Relaxed structures: Ru4CuAl5

A uniaxial stress strained Ru4CuAl5 along [100]. Positive strain is tensile. The atoms and the rest of the lattice relaxed, so that the only stress is the imposed one.

Ru4CuAl5 (P4/mmm), -3% uniaxial strain along [100], relaxed in r2SCAN (VASP):
{"group": "Pmmm", "cell": {"a": 2.924, "b": 3.051, "c": 14.664}, "sites": [["Al", "1h", 0.5, 0.5, 0.5], ["Al", "2t", 0.5, 0.5, 0.1029], ["Al", "2t", 0.5, 0.5, 0.2977], ["Cu", "1a", 0, 0, 0], ["Ru", "2q", 0, 0, 0.1935], ["Ru", "2q", 0, 0, 0.3986]]}

Ru4CuAl5 (P4/mmm), -3% uniaxial strain along [100], relaxed in PBEsol (GPAW):
{"group": "Pmmm", "cell": {"a": 2.923, "b": 3.051, "c": 14.652}, "sites": [["Al", "1h", 0.5, 0.5, 0.5], ["Al", "2t", 0.5, 0.5, 0.1025], ["Al", "2t", 0.5, 0.5, 0.298], ["Cu", "1a", 0, 0, 0], ["Ru", "2q", 0, 0, 0.194], ["Ru", "2q", 0, 0, 0.3988]]}

Ru4CuAl5 (P4/mmm), -1.5% uniaxial strain along [100], relaxed in r2SCAN (VASP):
{"group": "Pmmm", "cell": {"a": 2.969, "b": 3.032, "c": 14.615}, "sites": [["Al", "1h", 0.5, 0.5, 0.5], ["Al", "2t", 0.5, 0.5, 0.1032], ["Al", "2t", 0.5, 0.5, 0.2978], ["Cu", "1a", 0, 0, 0], ["Ru", "2q", 0, 0, 0.1934], ["Ru", "2q", 0, 0, 0.3987]]}

Ru4CuAl5 (P4/mmm), -1.5% uniaxial strain along [100], relaxed in PBEsol (GPAW):
{"group": "Pmmm", "cell": {"a": 2.968, "b": 3.032, "c": 14.599}, "sites": [["Al", "1h", 0.5, 0.5, 0.5], ["Al", "2t", 0.5, 0.5, 0.1028], ["Al", "2t", 0.5, 0.5, 0.2981], ["Cu", "1a", 0, 0, 0], ["Ru", "2q", 0, 0, 0.1939], ["Ru", "2q", 0, 0, 0.3988]]}

Ru4CuAl5 (P4/mmm), +1.5% uniaxial strain along [100], relaxed in r2SCAN (VASP):
{"group": "Pmmm", "cell": {"a": 2.997, "b": 3.06, "c": 14.506}, "sites": [["Al", "1h", 0.5, 0.5, 0.5], ["Al", "2t", 0.5, 0.5, 0.1036], ["Al", "2t", 0.5, 0.5, 0.2981], ["Cu", "1a", 0, 0, 0], ["Ru", "2q", 0, 0, 0.1932], ["Ru", "2q", 0, 0, 0.3988]]}

Ru4CuAl5 (P4/mmm), +1.5% uniaxial strain along [100], relaxed in PBEsol (GPAW):
{"group": "Pmmm", "cell": {"a": 2.995, "b": 3.058, "c": 14.485}, "sites": [["Al", "1h", 0.5, 0.5, 0.5], ["Al", "2t", 0.5, 0.5, 0.1031], ["Al", "2t", 0.5, 0.5, 0.2983], ["Cu", "1a", 0, 0, 0], ["Ru", "2q", 0, 0, 0.1937], ["Ru", "2q", 0, 0, 0.3989]]}

Ru4CuAl5 (P4/mmm), +3% uniaxial strain along [100], relaxed in r2SCAN (VASP):
{"group": "Pmmm", "cell": {"a": 2.981, "b": 3.105, "c": 14.449}, "sites": [["Al", "1h", 0.5, 0.5, 0.5], ["Al", "2t", 0.5, 0.5, 0.1036], ["Al", "2t", 0.5, 0.5, 0.2982], ["Cu", "1a", 0, 0, 0], ["Ru", "2q", 0, 0, 0.1931], ["Ru", "2q", 0, 0, 0.3988]]}

Ru4CuAl5 (P4/mmm), +3% uniaxial strain along [100], relaxed in PBEsol (GPAW):
{"group": "Pmmm", "cell": {"a": 2.978, "b": 3.103, "c": 14.425}, "sites": [["Al", "1h", 0.5, 0.5, 0.5], ["Al", "2t", 0.5, 0.5, 0.1031], ["Al", "2t", 0.5, 0.5, 0.2984], ["Cu", "1a", 0, 0, 0], ["Ru", "2q", 0, 0, 0.1936], ["Ru", "2q", 0, 0, 0.3989]]}

Ru4CuAl5 (P4/mmm), +3% uniaxial strain along [100], other dimensions held, relaxed in r2SCAN (VASP):
{"group": "Pmmm", "cell": {"a": 3.014, "b": 3.105, "c": 14.561}, "sites": [["Al", "1h", 0.5, 0.5, 0.5], ["Al", "2t", 0.5, 0.5, 0.1045], ["Al", "2t", 0.5, 0.5, 0.2985], ["Cu", "1a", 0, 0, 0], ["Ru", "2q", 0, 0, 0.1933], ["Ru", "2q", 0, 0, 0.3989]]}

Ru4CuAl5 (P4/mmm), +3% uniaxial strain along [100], other dimensions held, relaxed in PBEsol (GPAW):
{"group": "Pmmm", "cell": {"a": 3.013, "b": 3.103, "c": 14.543}, "sites": [["Al", "1h", 0.5, 0.5, 0.5], ["Al", "2t", 0.5, 0.5, 0.1041], ["Al", "2t", 0.5, 0.5, 0.2987], ["Cu", "1a", 0, 0, 0], ["Ru", "2q", 0, 0, 0.1938], ["Ru", "2q", 0, 0, 0.3991]]}
